Tetragonal Sc2PdSb3 from first principles

Sc2PdSb3 was modelled from Hf2PdSb3 (P-4m2) by replacing Hf by Sc.

How was it computed?
Structure relaxed by r2SCAN in the program VASP. Also run on that structure: the hybrid HSE12s (VASP). Relaxed separately: PBEsol (VASP) and the machine-learned potential PET-OMat-S.

Computing times, on virtual CPUs of a shared Intel Xeon server
Method | k-points | One run
r2SCAN (VASP) | 9×9×4 | not given
PBEsol (VASP) | 9×9×4 | not given
r2SCAN-L (VASP) | 9×9×4 | not given
HSE12s (VASP) | 8×8×4 | not given
PET-OMat-S | n/a | under 1 s on 1 CPU
PBEsol+DMFT (w2dynamics) | 10×10×4 | 7.9 min on 8 CPUs
One run is the wall time to compute the 6-atom cell from scratch, at fixed geometry with those k-points, plus any analysis of its bands, orbitals and charges, which differs between methods. DMFT's k-points and times are for primitive cells, which can have fewer atoms, and one run covers its bands and all the iterations of its loop.

r2SCAN: This metal's shear constants change too much with the k-mesh or smearing to give. HSE12s tends to make a metal's bands too wide and its moments too large, so a GGA is often nearer to measurement. HSE12s is a refit of the screened hybrid HSE06, with more exact exchange of half the range. The density of states is a broadened average over interpolated bands, and can be 20% or more from the value at the Fermi level itself.

Where are the atoms?
The crystal is tetragonal (P-4m2). Its primitive cell in POSCAR format:
Sc2PdSb3
1.0
3.9249 0 0
0 3.9249 0
0 0 8.8742
Pd Sb Sc
1 3 2
Direct
0 0 0
0.5 0.5 0
0 0.5 0.6141
0.5 0 0.3859
0 0.5 0.2588
0.5 0 0.7412

What does the calculation predict?
Formation energy (eV/atom): r2SCAN gives −0.676, PBEsol gives −0.653, PET-OMat-S gives −0.610
Volume per atom (Å³): r2SCAN gives 22.78, PBEsol gives 21.96, PET-OMat-S gives 23.01
Bulk modulus (GPa): r2SCAN gives 83, PBEsol gives 88, PET-OMat-S gives 64
Density of states at E_F (states/eV per atom): r2SCAN gives 0.57, HSE12s gives 0.45, PBEsol gives 0.64
Highest phonon at Γ (cm⁻¹): PBEsol gives 204, PET-OMat-S gives 191

It has no band gap in r2SCAN, and the states at the Fermi level are mainly Sc d and Sb p. It has none in HSE12s either. With 13×13×6 k-points in place of 9×9×4, r2SCAN gives a density of states at E_F of 0.62 states/eV per atom. Dynamical mean-field theory (PBEsol+DMFT in w2dynamics; U = 5.1 eV and J = 0.7 eV on Pd d; a static U of 2 eV on Sb p) describes the paramagnet at 600 K. Such results depend on U and J, and some true Mott insulators stay metals. The paramagnet is a Fermi liquid. It has a mass enhancement of 1.0 and no large unscreened d moment.

What is known of its stability?
At 0 K, PBEsol finds no imaginary vibration at the zone centre, though PET-OMat-S finds it unstable, with imaginary vibration in a supercell of 24 atoms (down to 41i cm⁻¹).